Relaxed structures: TaNO

Films of TaNO with (110) faces were cut to different thicknesses. Each has the bulk's composition, and bare surfaces. The in-plane lattice was held at the bulk's, and all atoms relaxed.

The (110) surface of TaNO (P21/c), 3.5 Å film, relaxed in HSE06 (VASP):
12
Lattice="5.1721 0.0033 0 -0.8433 7.0156 0 0 0 15.206" pbc="T T F"
O 0.148 3.955 6.41
N 0.05 0.931 6.578
N 2.761 0.905 6.791
O 2.86 4.592 6.763
Ta 3.941 2.619 7.139
Ta 3.135 6.503 7.263
Ta 1.196 4.126 7.943
Ta 1.234 0.994 8.067
N 2.414 2.708 8.415
O 1.471 6.036 8.443
N -0.048 2.678 8.628
O 4.183 6.673 8.796

The (110) surface of TaNO (P21/c), 3.5 Å film, relaxed in PBEsol (Quantum ESPRESSO):
12
Lattice="5.1724 0 0 -0.8479 7.0059 0 0 0 15.206" pbc="T T F"
O 0.128 3.966 6.41
N 0.038 0.936 6.574
O 2.845 4.575 6.747
N 2.75 0.901 6.778
Ta 3.935 2.613 7.14
Ta 3.131 6.484 7.263
Ta 1.193 4.126 7.943
Ta 1.237 0.991 8.066
N 2.423 2.703 8.428
O 1.479 6.035 8.459
N -0.038 2.668 8.632
O 4.196 6.644 8.796

The (110) surface of TaNO (P21/c), 3.5 Å film, relaxed in r2SCAN (VASP):
12
Lattice="5.1952 0.0089 0 -0.8395 7.0367 0 0 0 15.206" pbc="T T F"
O 0.137 3.989 6.417
N 0.05 0.936 6.573
N 2.774 0.908 6.783
O 2.862 4.605 6.75
Ta 3.957 2.635 7.142
Ta 3.16 6.518 7.255
Ta 1.202 4.148 7.951
Ta 1.244 0.995 8.064
N 2.427 2.722 8.423
O 1.5 6.062 8.456
N -0.043 2.684 8.633
O 4.225 6.678 8.789

The (110) surface of TaNO (P21/c), 7.0 Å film, relaxed in HSE06 (VASP):
24
Lattice="5.1721 0.0033 0 -0.8433 7.0156 0 0 0 18.7075" pbc="T T F"
N -0.001 0.973 6.512
N 2.705 1.086 6.587
O 0.263 3.936 6.711
O 2.916 4.515 6.862
Ta 3.042 6.566 6.958
Ta 3.915 2.666 7.118
Ta 1.28 0.961 8.017
O 1.351 6.169 8.036
Ta 1.237 4.145 8.339
N 2.486 2.582 8.579
O 3.92 6.653 8.603
N -0.088 2.515 8.731
N 0.093 4.704 9.977
O 1.256 0.569 10.104
N 2.691 4.64 10.129
Ta 3.94 3.077 10.369
O 3.826 1.053 10.671
Ta 3.897 6.261 10.69
Ta 1.262 4.556 11.59
Ta 2.135 0.656 11.749
O 2.261 2.707 11.845
O -0.259 3.283 11.997
N 2.472 6.136 12.121
N 0.006 6.245 12.196

The (110) surface of TaNO (P21/c), 7.0 Å film, relaxed in PBEsol (Quantum ESPRESSO):
24
Lattice="5.1724 0 0 -0.8479 7.0059 0 0 0 18.7075" pbc="T T F"
N -0.007 0.975 6.507
N 2.694 1.091 6.574
O 0.27 3.921 6.712
O 2.919 4.498 6.872
Ta 3.03 6.55 6.958
Ta 3.921 2.654 7.125
Ta 1.281 0.96 8.016
O 1.342 6.156 8.037
Ta 1.244 4.129 8.355
N 2.506 2.561 8.607
O 3.915 6.645 8.606
N -0.071 2.498 8.747
N 0.071 4.71 9.961
O 1.257 0.563 10.102
N 2.667 4.647 10.101
Ta 3.928 3.079 10.353
O 3.831 1.052 10.67
Ta 3.892 6.248 10.692
Ta 1.252 4.554 11.582
Ta 2.142 0.658 11.75
O 2.254 2.711 11.836
O -0.27 3.288 11.996
N 2.479 6.117 12.134
N 0.007 6.233 12.2

The (110) surface of TaNO (P21/c), 7.0 Å film, relaxed in r2SCAN (VASP):
24
Lattice="5.1952 0.0089 0 -0.8395 7.0367 0 0 0 18.7075" pbc="T T F"
N 0.004 0.973 6.501
N 2.721 1.092 6.573
O 0.267 3.954 6.701
O 2.935 4.53 6.846
Ta 3.068 6.585 6.95
Ta 3.93 2.68 7.109
Ta 1.291 0.965 8.01
O 1.371 6.192 8.04
Ta 1.242 4.161 8.335
N 2.497 2.593 8.575
O 3.95 6.669 8.6
N -0.088 2.521 8.728
N 0.101 4.72 9.979
O 1.257 0.582 10.108
N 2.711 4.657 10.132
Ta 3.966 3.089 10.372
O 3.837 1.059 10.668
Ta 3.917 6.285 10.698
Ta 1.277 4.571 11.599
Ta 2.139 0.665 11.758
O 2.273 2.72 11.862
O -0.254 3.287 12.006
N 2.487 6.158 12.135
N 0.008 6.269 12.207

The (110) surface of TaNO (P21/c), 10.5 Å film, relaxed in HSE06 (VASP):
36
Lattice="5.1721 0.0033 0 -0.8433 7.0156 0 0 0 22.209" pbc="T T F"
N 0.018 0.973 6.522
N 2.705 1.098 6.604
O 0.287 3.933 6.701
O 2.938 4.529 6.865
Ta 3.043 6.585 6.937
Ta 3.948 2.668 7.097
O 1.345 6.171 8.029
Ta 1.294 0.961 8.072
Ta 1.242 4.161 8.354
N 2.508 2.592 8.589
O 3.928 6.684 8.593
N -0.077 2.498 8.715
N 0.058 4.67 9.977
N 2.662 4.74 10.043
O 1.267 0.523 10.187
Ta 3.868 3.092 10.268
Ta 3.886 6.289 10.611
O 3.832 1.059 10.707
O 2.19 2.757 11.502
Ta 1.293 4.542 11.598
Ta 2.154 0.724 11.941
O 4.755 3.293 12.022
N 2.517 6.092 12.166
N -0.051 6.158 12.232
N 0.927 1.314 13.494
N 3.514 1.224 13.62
O 1.251 4.148 13.616
Ta 3.937 6.671 13.855
Ta 4.729 2.855 14.137
O 3.834 4.66 14.18
Ta 2.074 1.148 15.112
Ta 2.136 4.246 15.272
O 2.241 6.303 15.344
O -0.28 6.896 15.508
N 3.318 2.718 15.605
N 0.833 2.839 15.687

The (110) surface of TaNO (P21/c), 10.5 Å film, relaxed in PBEsol (Quantum ESPRESSO):
36
Lattice="5.1724 0 0 -0.8479 7.0059 0 0 0 22.209" pbc="T T F"
N 0.009 0.972 6.521
N 2.691 1.097 6.593
O 0.285 3.918 6.701
O 2.934 4.508 6.875
Ta 3.029 6.564 6.94
Ta 3.949 2.652 7.107
O 1.335 6.155 8.032
Ta 1.292 0.957 8.073
Ta 1.243 4.143 8.365
N 2.518 2.569 8.61
O 3.921 6.67 8.598
N -0.065 2.48 8.735
N 0.042 4.676 9.966
N 2.643 4.744 10.023
O 1.273 0.514 10.186
Ta 3.863 3.089 10.263
Ta 3.885 6.273 10.618
O 3.839 1.055 10.71
O 2.181 2.751 11.499
Ta 1.288 4.539 11.591
Ta 2.157 0.718 11.946
O 4.748 3.292 12.022
N -0.042 6.136 12.243
N 2.53 6.068 12.186
N 0.913 1.327 13.474
N 3.502 1.237 13.599
O 1.251 4.142 13.611
Ta 3.929 6.67 13.844
Ta 4.728 2.849 14.136
O 3.837 4.658 14.177
Ta 2.071 1.154 15.102
Ta 2.143 4.248 15.269
O 2.238 6.304 15.334
O -0.285 6.895 15.508
N 3.33 2.709 15.616
N 0.839 2.834 15.688

The (110) surface of TaNO (P21/c), 10.5 Å film, relaxed in r2SCAN (VASP):
36
Lattice="5.1952 0.0089 0 -0.8395 7.0367 0 0 0 22.209" pbc="T T F"
N 0.026 0.973 6.505
N 2.723 1.105 6.583
O 0.296 3.948 6.689
O 2.963 4.543 6.848
Ta 3.072 6.605 6.921
Ta 3.968 2.682 7.084
O 1.366 6.193 8.022
Ta 1.307 0.966 8.059
Ta 1.251 4.176 8.348
N 2.524 2.601 8.583
O 3.959 6.703 8.583
N -0.072 2.502 8.71
N 0.066 4.688 9.972
N 2.681 4.759 10.036
O 1.275 0.53 10.184
Ta 3.894 3.104 10.266
Ta 3.907 6.312 10.609
O 3.851 1.065 10.702
O 2.203 2.769 11.507
Ta 1.306 4.559 11.6
Ta 2.159 0.73 11.943
O 4.778 3.305 12.024
N 2.533 6.112 12.173
N -0.047 6.175 12.236
N 0.931 1.323 13.499
N 3.53 1.234 13.626
O 1.255 4.168 13.626
Ta 3.963 6.695 13.861
Ta 4.746 2.868 14.15
O 3.848 4.678 14.186
Ta 2.085 1.152 15.125
Ta 2.142 4.266 15.287
O 2.251 6.329 15.361
O -0.277 6.914 15.52
N 3.33 2.729 15.626
N 0.833 2.852 15.704
